Relaxed structures: VC

In VC, every V atom was replaced by Ti, Mo or Ta. Each began in the structure of VC, and the atoms and the lattice relaxed within its symmetry.

MoC (Fm-3m), held on the lattice of VC, relaxed in PBE (VASP):
{"group": "Fm-3m", "cell": {"a": 4.158}, "sites": [["C", "4b", 0, 0, 0.5], ["Mo", "4a", 0, 0, 0]]}
